Relaxed structures: TaWMo2S8

Sheets with different numbers of (100) layers were taken from layered TaWMo2S8, stacked as in the bulk. Indices refer to the conventional cell of the ordered crystal (Cm). Each sheet stands free in vacuum, and its atoms and in-plane lattice relaxed.

TaWMo2S8 (Cm), relaxed in rev-vdW-DF2 (VASP):
{"group": "Cm", "cell": {"a": 12.207, "b": 3.219, "c": 11.146, "beta": 98.78}, "sites": [["Mo", "2a", 0.0003, 0.5, 0.751], ["Mo", "2a", 0.0007, 0, 0.9964], ["S", "2a", 0.1287, 0.5, 0.4424], ["S", "2a", 0.1289, 0, 0.6904], ["S", "2a", 0.1294, 0.5, 0.9366], ["S", "2a", 0.1311, 0, 0.1844], ["S", "2a", 0.3699, 0.5, 0.1405], ["S", "2a", 0.3712, 0.5, 0.6477], ["S", "2a", 0.3713, 0, 0.3988], ["S", "2a", 0.3718, 0, 0.894], ["Ta", "2a", 0.0006, 0.5, 0.2476], ["W", "2a", 0, 0, 0.5043]]}

A sheet of TaWMo2S8 (Cm), 1 layer, relaxed in r2SCAN+D3(BJ) (VASP):
12
Lattice="11.1612 0 0 0 3.2251 0 0 0 16.149" pbc="T T F"
S 3.691 0 6.531
S 9.352 0 6.514
S 0.951 1.613 6.527
S 6.46 1.613 6.537
Mo 0.047 0 8.072
W 5.526 0 8.072
Mo 2.779 1.613 8.072
Ta 8.405 1.613 8.072
S 3.691 0 9.614
S 9.352 0 9.63
S 0.951 1.613 9.618
S 6.46 1.613 9.607

A sheet of TaWMo2S8 (Cm), 1 layer, relaxed in rev-vdW-DF2 (VASP):
12
Lattice="11.139 0 0 0 3.2195 0 0 0 16.149" pbc="T T F"
S 3.682 0 6.517
S 9.336 0 6.501
S 0.948 1.61 6.513
S 6.448 1.61 6.521
Mo 0.047 0 8.072
W 5.517 0 8.072
Mo 2.772 1.61 8.072
Ta 8.387 1.61 8.072
S 3.682 0 9.628
S 9.336 0 9.644
S 0.948 1.61 9.632
S 6.448 1.61 9.623

A sheet of TaWMo2S8 (Cm), 2 layers, relaxed in r2SCAN+D3(BJ) (VASP):
24
Lattice="11.1548 0 0 0 3.2235 0 0 0 22.1882" pbc="T T F"
S 3.682 0 6.519
S 9.343 0 6.492
S 0.945 1.612 6.517
S 6.449 1.612 6.517
Mo 0.039 0 8.062
W 5.519 0 8.059
Mo 2.772 1.612 8.065
Ta 8.392 1.612 8.052
S 3.689 0 9.599
S 9.333 0 9.609
S 0.941 1.612 9.602
S 6.456 1.612 9.587
S 1.884 0 12.586
S 7.402 0 12.592
S 4.631 1.612 12.582
S 10.281 1.612 12.577
Mo 3.717 0 14.12
Ta 9.336 0 14.133
Mo 0.984 1.612 14.126
W 6.464 1.612 14.121
S 1.891 0 15.67
S 7.391 0 15.664
S 4.629 1.612 15.663
S 10.286 1.612 15.692

A sheet of TaWMo2S8 (Cm), 2 layers, relaxed in rev-vdW-DF2 (VASP):
24
Lattice="11.1402 0 0 0 3.2189 0 0 0 22.1882" pbc="T T F"
S 3.677 0 6.52
S 9.336 0 6.49
S 0.945 1.609 6.518
S 6.443 1.609 6.516
Mo 0.04 0 8.077
W 5.515 0 8.075
Mo 2.77 1.609 8.08
Ta 8.383 1.609 8.067
S 3.684 0 9.63
S 9.325 0 9.641
S 0.94 1.609 9.632
S 6.452 1.609 9.619
S 10.266 1.609 12.546
S 1.877 0 12.555
S 7.393 0 12.56
S 4.621 1.609 12.551
Mo 3.709 0 14.104
Ta 9.32 0 14.12
Mo 0.98 1.609 14.111
W 6.455 1.609 14.105
S 1.886 0 15.669
S 7.38 0 15.665
S 4.618 1.609 15.661
S 10.274 1.609 15.694
